Relaxed structures: FePd2

In FePd2, every Pd atom was replaced by Ni, Zn or Ag. Each began in the structure of FePd2, and the atoms and the lattice relaxed within its symmetry.

FeAg2 (Pnma), held on the lattice of FePd2, spin-polarized, relaxed in PBEsol (VASP):
{"group": "Pnma", "cell": {"a": 5.359, "b": 3.847, "c": 8.003}, "sites": [["Ag", "4c", 0.1155, 0.25, 0.5898], ["Ag", "4c", 0.1504, 0.25, 0.2555], ["Fe", "4c", 0.101, 0.25, 0.9351]]}
